Relaxed structures: Zr3Ge3N8

In Zr3Ge3N8, one Ge atom in 6 (site 2 of 2) was replaced by Al or Ga. All runs used one cell of 28 atoms, in which the atoms and the lattice relaxed.

Zr3Ge3N8 (C2), relaxed in PBEsol (VASP):
{"group": "C2", "cell": {"a": 9.569, "b": 7.548, "c": 6.75, "beta": 133.66}, "sites": [["Ge", "2b", 0, 0.8383, 0.5], ["Ge", "4c", 0.2362, 0.5035, 0.5993], ["N", "4c", 0.0189, 0.5117, 0.2353], ["N", "4c", 0.0197, 0.9703, 0.2816], ["N", "4c", 0.2079, 0.2833, 0.6936], ["N", "4c", 0.2474, 0.7162, 0.7494], ["Zr", "2a", 0, 0.6942, 0], ["Zr", "4c", 0.0656, 0.2487, 0.8139]]}

Al substituting for Ge (site 2 of 2) in Zr3Ge3N8 (C2), 1 in 6, spin-polarized, relaxed in r2SCAN (VASP):
28
Lattice="-4.8188 0 4.7394 5.0417 0 4.9627 0 7.5058 0" pbc="T T T"
Zr 0 2.25 0
N 1.253 5.889 1.29
Zr -0.851 5.663 1.509
Ge -2.409 1.202 2.37
Al 2.521 4.945 2.481
Zr 0.986 1.918 3.311
N -1.381 5.364 3.44
N -1.153 2.155 3.46
N -3.436 0.235 3.625
N 3.532 1.609 3.577
N 1.482 3.954 3.763
N -3.657 3.681 3.877
N 1.263 7.438 3.979
Ge -1.857 3.73 4.192
Ge 3.054 7.464 4.302
Zr 0.111 5.992 4.851
Ge -2.831 7.464 5.4
Ge 2.08 3.73 5.51
N -1.04 7.438 5.723
N 3.88 3.681 5.826
N -1.259 3.954 5.939
N 3.659 0.235 6.077
N -3.309 1.609 6.125
N 1.376 2.155 6.242
N 1.604 5.364 6.262
Zr -0.764 1.918 6.391
Zr 1.073 5.663 8.194
N -1.03 5.889 8.412

Al substituting for Ge (site 2 of 2) in Zr3Ge3N8 (C2), 1 in 6, spin-polarized, relaxed in PBEsol (VASP):
28
Lattice="-4.7897 0 4.6992 5.0151 0 4.9247 0 7.5019 0" pbc="T T T"
Zr 0 2.246 0
N 1.24 5.874 1.244
Zr -0.859 5.657 1.482
Ge -2.395 1.207 2.35
Al 2.508 4.953 2.462
Zr 0.995 1.919 3.293
N -1.396 5.379 3.415
N -1.137 2.14 3.457
N -3.432 0.241 3.59
N 3.486 1.628 3.555
N 1.45 3.962 3.731
N -3.642 3.665 3.82
N 1.246 7.42 3.922
Ge -1.845 3.726 4.154
Ge 3.036 7.461 4.269
Zr 0.113 5.976 4.812
Ge -2.811 7.461 5.354
Ge 2.07 3.726 5.47
N -1.021 7.42 5.702
N 3.868 3.665 5.804
N -1.225 3.962 5.893
N 3.658 0.241 6.034
N -3.261 1.628 6.069
N 1.363 2.14 6.167
N 1.621 5.379 6.209
Zr -0.77 1.919 6.331
Zr 1.085 5.657 8.142
N -1.015 5.874 8.379

Ga substituting for Ge (site 2 of 2) in Zr3Ge3N8 (C2), 1 in 6, spin-polarized, relaxed in r2SCAN (VASP):
28
Lattice="-4.8171 0 4.7486 5.0409 0 4.9731 0 7.529 0" pbc="T T T"
Zr 0 2.247 0
Zr -0.867 5.696 1.488
Ge -2.409 1.212 2.374
Ga 2.52 4.951 2.487
Zr 0.985 1.903 3.313
N -1.15 2.173 3.435
N -1.376 5.384 3.433
N -3.427 0.249 3.629
N 3.525 1.616 3.591
N 1.439 3.942 3.803
N 3.813 5.909 3.768
N -3.654 3.687 3.889
N 1.261 7.456 3.978
Ge -1.839 3.743 4.18
Ge 3.043 7.496 4.32
Zr 0.112 6.017 4.861
Ge -2.819 7.496 5.402
Ge 2.062 3.743 5.541
N -1.038 7.456 5.744
N 3.877 3.687 5.833
N -1.215 3.942 5.918
N -3.589 5.909 5.954
N 3.651 0.249 6.093
N -3.302 1.616 6.131
N 1.373 2.173 6.286
N 1.599 5.384 6.289
Zr -0.762 1.903 6.409
Zr 1.091 5.696 8.234

Ga substituting for Ge (site 2 of 2) in Zr3Ge3N8 (C2), 1 in 6, spin-polarized, relaxed in PBEsol (VASP):
28
Lattice="-4.7917 0 4.7105 5.0174 0 4.9363 0 7.5204 0" pbc="T T T"
Zr 0 2.256 0
Zr -0.875 5.678 1.468
Ge -2.396 1.21 2.355
Ga 2.509 4.95 2.468
Zr 0.993 1.909 3.295
N -1.135 2.149 3.442
N -1.39 5.393 3.413
N -3.429 0.249 3.597
N 3.484 1.637 3.568
N 3.797 5.897 3.744
N -3.638 3.676 3.837
N 1.413 3.951 3.771
N 1.246 7.437 3.933
Ge -1.834 3.733 4.145
Ge 3.032 7.49 4.287
Zr 0.113 5.991 4.823
Ge -2.806 7.49 5.36
Ge 2.059 3.733 5.502
N -1.02 7.437 5.714
N 3.864 3.676 5.81
N -1.187 3.951 5.876
N -3.571 5.897 5.902
N 3.655 0.249 6.049
N -3.258 1.637 6.079
N 1.361 2.149 6.205
N 1.616 5.393 6.234
Zr -0.767 1.909 6.352
Zr 1.1 5.678 8.179
